Computed properties of TaAsCl (R3m)

The starting structure is that of TaS2 (R3m), with S replaced by equal parts of As and Cl in one ordered arrangement.

PBE+D3(BJ): plane-wave DFT (VASP), gave the structure

Computing times, on virtual CPUs of a shared server
Method | k-points | One run
PBE+D3(BJ) (VASP) | 14×14×14 | 4.4 min on 2 CPUs
One run is the wall time to compute the 6-atom cell from scratch, at fixed geometry with those k-points, plus any analysis of its bands, orbitals and charges, which differs between methods.

A machine-learned potential finds that this structure, once disturbed, distorts and gains at least 9 meV per atom. The density of states is a broadened average over interpolated bands, and can be 20% or more from the value at the Fermi level itself. The k-mesh alone can make changes of about 3% in the density of states, so its trend here is hardly resolved.

Method | Formation energy (eV/atom) | Volume per atom (Å³) | Density of states at E_F (states/eV per atom)
PBE+D3(BJ) | −0.489 | 19.28 | 0.46

It has no band gap in PBE+D3(BJ), and the states at the Fermi level are mainly Ta d and As p.

The crystal is trigonal, R3m (No. 160, hexagonal axes), with a = 3.080 Å, c = 42.226 Å. Its sites are Cl 3a (0, 0, 0.6255), 3a (0, 0, 0.2070); As 3a (0, 0, 0.4652), 3a (0, 0, 0.3686); Ta 3a (0, 0, 0.9162), 3a (0, 0, 0.0836).